Relaxed structures: CdAl2O4

Shear strain was applied to CdAl2O4 between [110] and [001]. The strain is the decrease of the right angle between them, in hundredths of a radian. Only the atoms relaxed in the strained cells.

CdAl2O4 (Fd-3m), relaxed in BEEF-vdW (VASP):
{"group": "Fd-3m", "origin": 2, "cell": {"a": 8.494}, "sites": [["Al", "16d", 0, 0, 0.5], ["Cd", "8a", 0.125, 0.125, 0.125], ["O", "32e", 0.0206, 0.0206, 0.7294]]}

CdAl2O4 (Fd-3m), relaxed in r2SCAN+rVV10 (our DFT code):
{"group": "Fd-3m", "origin": 2, "cell": {"a": 8.358}, "sites": [["Al", "16c", 0, 0, 0], ["Cd", "8b", 0.125, 0.125, 0.625], ["O", "32e", 0.0201, 0.0201, 0.2299]]}

CdAl2O4 (Fd-3m), +1.5% shear strain between [110] and [001], relaxed in r2SCAN (our DFT code):
{"group": "C2/m", "cell": {"a": 10.186, "b": 5.923, "c": 5.923, "beta": 124.69}, "sites": [["Al", "2b", 0, 0.5, 0], ["Al", "2d", 0, 0.5, 0.5], ["Al", "4e", 0.25, 0.25, 0], ["Cd", "4i", 0.125, 0, 0.3794], ["O", "4i", 0.2293, 0.5, 0.1878], ["O", "4i", 0.2304, 0.5, 0.7697], ["O", "8j", 0.0202, 0.2903, 0.7702]]}

CdAl2O4 (Fd-3m), +1.5% shear strain between [110] and [001], relaxed in PBEsol (our DFT code):
{"group": "C2/m", "cell": {"a": 10.191, "b": 5.925, "c": 5.926, "beta": 124.69}, "sites": [["Al", "2b", 0, 0.5, 0], ["Al", "2d", 0, 0.5, 0.5], ["Al", "4e", 0.25, 0.25, 0], ["Cd", "4i", 0.125, 0, 0.3793], ["O", "4i", 0.2296, 0.5, 0.1887], ["O", "4i", 0.2306, 0.5, 0.7695], ["O", "8j", 0.0199, 0.2898, 0.77]]}

CdAl2O4 (Fd-3m), +1.5% shear strain between [110] and [001], relaxed in BEEF-vdW (VASP):
{"group": "C2/m", "cell": {"a": 10.33, "b": 6.007, "c": 6.007, "beta": 124.69}, "sites": [["Al", "2b", 0, 0.5, 0], ["Al", "2d", 0, 0.5, 0.5], ["Al", "4e", 0.25, 0.25, 0], ["Cd", "4i", 0.125, 0, 0.379], ["O", "4i", 0.2288, 0.5, 0.1865], ["O", "4i", 0.2299, 0.5, 0.7702], ["O", "8j", 0.0206, 0.2913, 0.7707]]}

CdAl2O4 (Fd-3m), +3% shear strain between [110] and [001], relaxed in r2SCAN (our DFT code):
{"group": "C2/m", "cell": {"a": 10.113, "b": 5.923, "c": 5.923, "beta": 124.11}, "sites": [["Al", "2b", 0, 0.5, 0], ["Al", "2d", 0, 0.5, 0.5], ["Al", "4e", 0.25, 0.25, 0], ["Cd", "4i", 0.1249, 0, 0.3837], ["O", "4i", 0.2288, 0.5, 0.1863], ["O", "4i", 0.231, 0.5, 0.7692], ["O", "8j", 0.0201, 0.2903, 0.7702]]}

CdAl2O4 (Fd-3m), +3% shear strain between [110] and [001], relaxed in PBEsol (our DFT code):
{"group": "C2/m", "cell": {"a": 10.118, "b": 5.925, "c": 5.926, "beta": 124.11}, "sites": [["Al", "2b", 0, 0.5, 0], ["Al", "2d", 0, 0.5, 0.5], ["Al", "4e", 0.25, 0.25, 0], ["Cd", "4i", 0.1249, 0, 0.3835], ["O", "4i", 0.2291, 0.5, 0.1873], ["O", "4i", 0.2312, 0.5, 0.769], ["O", "8j", 0.0199, 0.2898, 0.77]]}

CdAl2O4 (Fd-3m), +4.5% shear strain between [110] and [001], relaxed in r2SCAN (our DFT code):
{"group": "C2/m", "cell": {"a": 10.041, "b": 5.923, "c": 5.924, "beta": 123.54}, "sites": [["Al", "2b", 0, 0.5, 0], ["Al", "2d", 0, 0.5, 0.5], ["Al", "4e", 0.25, 0.25, 0], ["Cd", "4i", 0.1248, 0, 0.388], ["O", "4i", 0.2283, 0.5, 0.1847], ["O", "4i", 0.2316, 0.5, 0.7687], ["O", "8j", 0.0201, 0.2902, 0.7702]]}

CdAl2O4 (Fd-3m), +4.5% shear strain between [110] and [001], relaxed in PBEsol (our DFT code):
{"group": "C2/m", "cell": {"a": 10.046, "b": 5.925, "c": 5.927, "beta": 123.54}, "sites": [["Al", "2b", 0, 0.5, 0], ["Al", "2d", 0, 0.5, 0.5], ["Al", "4e", 0.25, 0.25, 0], ["Cd", "4i", 0.1248, 0, 0.3876], ["O", "4i", 0.2287, 0.5, 0.1858], ["O", "4i", 0.2318, 0.5, 0.7686], ["O", "8j", 0.0198, 0.2897, 0.77]]}

CdAl2O4 (Fd-3m), +4.5% shear strain between [110] and [001], relaxed in BEEF-vdW (VASP):
{"group": "C2/m", "cell": {"a": 10.183, "b": 6.007, "c": 6.008, "beta": 123.54}, "sites": [["Al", "2b", 0, 0.5, 0], ["Al", "2d", 0, 0.5, 0.5], ["Al", "4e", 0.25, 0.25, 0], ["Cd", "4i", 0.1249, 0, 0.3872], ["O", "4i", 0.2279, 0.5, 0.1835], ["O", "4i", 0.2311, 0.5, 0.7693], ["O", "8j", 0.0206, 0.2912, 0.7707]]}

CdAl2O4 (Fd-3m), +4.5% shear strain between [110] and [001], relaxed in r2SCAN+rVV10 (our DFT code):
{"group": "C2/m", "cell": {"a": 10.019, "b": 5.91, "c": 5.911, "beta": 123.54}, "sites": [["Al", "2b", 0, 0.5, 0], ["Al", "2d", 0, 0.5, 0.5], ["Al", "4e", 0.25, 0.25, 0], ["Cd", "4i", 0.1248, 0, 0.3882], ["O", "4i", 0.2283, 0.5, 0.1849], ["O", "4i", 0.2317, 0.5, 0.7687], ["O", "8j", 0.02, 0.2901, 0.7702]]}
